Relaxed structures: Pb2Cd2S3Te

In Pb2Cd2S3Te, every Cd atom was replaced by Zn or Hg. Each began in the structure of Pb2Cd2S3Te, and the atoms and the lattice relaxed within its symmetry.

Pb2Cd2S3Te (Amm2), unstable to distortion according to a learned potential, relaxed in PBEsol (VASP):
{"group": "Amm2", "cell": {"a": 4.344, "b": 9.563, "c": 11.45}, "sites": [["Cd", "4e", 0.5, 0.2235, 0.2439], ["Pb", "2a", 0, 0, 0.5914], ["Pb", "2a", 0, 0, 0.9617], ["S", "2b", 0.5, 0, 0.7972], ["S", "4d", 0, 0.206, 0.1299], ["Te", "2b", 0.5, 0, 0.4023]]}

Pb2Cd2S3Te (Amm2), unstable to distortion according to a learned potential, relaxed in r2SCAN (VASP):
{"group": "Amm2", "cell": {"a": 4.393, "b": 9.635, "c": 11.613}, "sites": [["Cd", "4e", 0.5, 0.2249, 0.2436], ["Pb", "2a", 0, 0, 0.5877], ["Pb", "2a", 0, 0, 0.9633], ["S", "2b", 0.5, 0, 0.7994], ["S", "4d", 0, 0.2062, 0.1307], ["Te", "2b", 0.5, 0, 0.4009]]}

Pb2Cd2S3Te (Amm2), unstable to distortion according to a learned potential, relaxed in SG4 (VASP):
{"group": "Amm2", "cell": {"a": 4.346, "b": 9.551, "c": 11.429}, "sites": [["Cd", "4e", 0.5, 0.2233, 0.2436], ["Pb", "2a", 0, 0, 0.5926], ["Pb", "2a", 0, 0, 0.9611], ["S", "2b", 0.5, 0, 0.7967], ["S", "4d", 0, 0.2057, 0.1297], ["Te", "2b", 0.5, 0, 0.403]]}

Pb2Cd2S3Te (Amm2), unstable to distortion according to a learned potential, relaxed in AM05 (SIESTA):
{"group": "Amm2", "cell": {"a": 4.373, "b": 9.609, "c": 11.491}, "sites": [["Cd", "4e", 0.5, 0.2253, 0.2436], ["Pb", "2a", 0, 0, 0.5886], ["Pb", "2a", 0, 0, 0.962], ["S", "2b", 0.5, 0, 0.7967], ["S", "4d", 0, 0.2064, 0.1326], ["Te", "2b", 0.5, 0, 0.4004]]}

Pb2Zn2S3Te (Amm2), unstable to distortion according to a learned potential, relaxed in PBEsol (VASP):
{"group": "Amm2", "cell": {"a": 4.079, "b": 9.057, "c": 11.664}, "sites": [["Pb", "2a", 0, 0, 0.5788], ["Pb", "2a", 0, 0, 0.9648], ["S", "2b", 0.5, 0, 0.7944], ["S", "4d", 0, 0.2006, 0.1461], ["Te", "2b", 0.5, 0, 0.3857], ["Zn", "4e", 0.5, 0.2292, 0.242]]}

Pb2Zn2S3Te (Amm2), unstable to distortion according to a learned potential, relaxed in r2SCAN (VASP):
{"group": "Amm2", "cell": {"a": 4.102, "b": 9.107, "c": 11.901}, "sites": [["Pb", "2a", 0, 0, 0.5724], ["Pb", "2a", 0, 0, 0.9678], ["S", "2b", 0.5, 0, 0.7995], ["S", "4d", 0, 0.2031, 0.147], ["Te", "2b", 0.5, 0, 0.3827], ["Zn", "4e", 0.5, 0.2325, 0.2418]]}

Pb2Zn2S3Te (Amm2), unstable to distortion according to a learned potential, relaxed in SG4 (VASP):
{"group": "Amm2", "cell": {"a": 4.075, "b": 9.032, "c": 11.654}, "sites": [["Pb", "2a", 0, 0, 0.58], ["Pb", "2a", 0, 0, 0.9642], ["S", "2b", 0.5, 0, 0.7935], ["S", "4d", 0, 0.1997, 0.1462], ["Te", "2b", 0.5, 0, 0.3863], ["Zn", "4e", 0.5, 0.2291, 0.2418]]}

Pb2Zn2S3Te (Amm2), unstable to distortion according to a learned potential, relaxed in AM05 (SIESTA):
{"group": "Amm2", "cell": {"a": 4.112, "b": 9.076, "c": 11.715}, "sites": [["Pb", "2a", 0, 0, 0.5748], ["Pb", "2a", 0, 0, 0.9666], ["S", "2b", 0.5, 0, 0.7952], ["S", "4d", 0, 0.2011, 0.1486], ["Te", "2b", 0.5, 0, 0.3826], ["Zn", "4e", 0.5, 0.2343, 0.2417]]}

Pb2Hg2S3Te (Amm2), unstable to distortion according to a learned potential, relaxed in PBEsol (VASP):
{"group": "Amm2", "cell": {"a": 4.319, "b": 9.693, "c": 11.451}, "sites": [["Hg", "4e", 0.5, 0.2072, 0.2431], ["Pb", "2a", 0, 0, 0.6038], ["Pb", "2a", 0, 0, 0.9571], ["S", "2b", 0.5, 0, 0.795], ["S", "4d", 0, 0.2082, 0.1241], ["Te", "2b", 0.5, 0, 0.4096]]}

Pb2Hg2S3Te (Amm2), unstable to distortion according to a learned potential, relaxed in r2SCAN (VASP):
{"group": "Amm2", "cell": {"a": 4.328, "b": 9.908, "c": 11.595}, "sites": [["Hg", "4e", 0.5, 0.197, 0.241], ["Pb", "2a", 0, 0, 0.6079], ["Pb", "2a", 0, 0, 0.9567], ["S", "2b", 0.5, 0, 0.7969], ["S", "4d", 0, 0.2104, 0.1228], ["Te", "2b", 0.5, 0, 0.4109]]}

Pb2Hg2S3Te (Amm2), unstable to distortion according to a learned potential, relaxed in SG4 (VASP):
{"group": "Amm2", "cell": {"a": 4.316, "b": 9.674, "c": 11.444}, "sites": [["Hg", "4e", 0.5, 0.2065, 0.2429], ["Pb", "2a", 0, 0, 0.605], ["Pb", "2a", 0, 0, 0.9565], ["S", "2b", 0.5, 0, 0.7944], ["S", "4d", 0, 0.2079, 0.1241], ["Te", "2b", 0.5, 0, 0.4102]]}

Pb2Hg2S3Te (Amm2), unstable to distortion according to a learned potential, relaxed in AM05 (SIESTA):
{"group": "Amm2", "cell": {"a": 4.391, "b": 9.67, "c": 11.356}, "sites": [["Hg", "4e", 0.5, 0.223, 0.245], ["Pb", "2a", 0, 0, 0.5917], ["Pb", "2a", 0, 0, 0.9598], ["S", "2b", 0.5, 0, 0.7956], ["S", "4d", 0, 0.2075, 0.1307], ["Te", "2b", 0.5, 0, 0.4015]]}

Pb2Zn2S3Te (Amm2), held on the lattice of Pb2Cd2S3Te, relaxed in HSE06 (VASP):
{"group": "Amm2", "cell": {"a": 4.39, "b": 9.664, "c": 11.618}, "sites": [["Pb", "2a", 0, 0, 0.562], ["Pb", "2a", 0, 0, 0.9766], ["S", "2b", 0.5, 0, 0.8112], ["S", "4d", 0, 0.2173, 0.1481], ["Te", "2b", 0.5, 0, 0.3741], ["Zn", "4e", 0.5, 0.2417, 0.24]]}

Pb2Zn2S3Te (Amm2), held on the lattice of Pb2Cd2S3Te, relaxed in PBEsol (VASP):
{"group": "Amm2", "cell": {"a": 4.344, "b": 9.563, "c": 11.45}, "sites": [["Pb", "2a", 0, 0, 0.5694], ["Pb", "2a", 0, 0, 0.973], ["S", "2b", 0.5, 0, 0.8037], ["S", "4d", 0, 0.2132, 0.1486], ["Te", "2b", 0.5, 0, 0.377], ["Zn", "4e", 0.5, 0.238, 0.2398]]}

Pb2Zn2S3Te (Amm2), held on the lattice of Pb2Cd2S3Te, relaxed in r2SCAN (VASP):
{"group": "Amm2", "cell": {"a": 4.394, "b": 9.634, "c": 11.613}, "sites": [["Pb", "2a", 0, 0, 0.5626], ["Pb", "2a", 0, 0, 0.9762], ["S", "2b", 0.5, 0, 0.8089], ["S", "4d", 0, 0.2163, 0.1496], ["Te", "2b", 0.5, 0, 0.3738], ["Zn", "4e", 0.5, 0.2417, 0.2396]]}

Pb2Zn2S3Te (Amm2), held on the lattice of Pb2Cd2S3Te, relaxed in SG4 (VASP):
{"group": "Amm2", "cell": {"a": 4.346, "b": 9.551, "c": 11.43}, "sites": [["Pb", "2a", 0, 0, 0.5703], ["Pb", "2a", 0, 0, 0.9727], ["S", "2b", 0.5, 0, 0.803], ["S", "4d", 0, 0.2127, 0.1488], ["Te", "2b", 0.5, 0, 0.3771], ["Zn", "4e", 0.5, 0.2384, 0.2396]]}

Pb2Zn2S3Te (Amm2), held on the lattice of Pb2Cd2S3Te, relaxed in AM05 (SIESTA):
{"group": "Amm2", "cell": {"a": 4.373, "b": 9.608, "c": 11.491}, "sites": [["Pb", "2a", 0, 0, 0.5637], ["Pb", "2a", 0, 0, 0.9761], ["S", "2b", 0.5, 0, 0.806], ["S", "4d", 0, 0.2156, 0.1511], ["Te", "2b", 0.5, 0, 0.3722], ["Zn", "4e", 0.5, 0.2437, 0.2399]]}
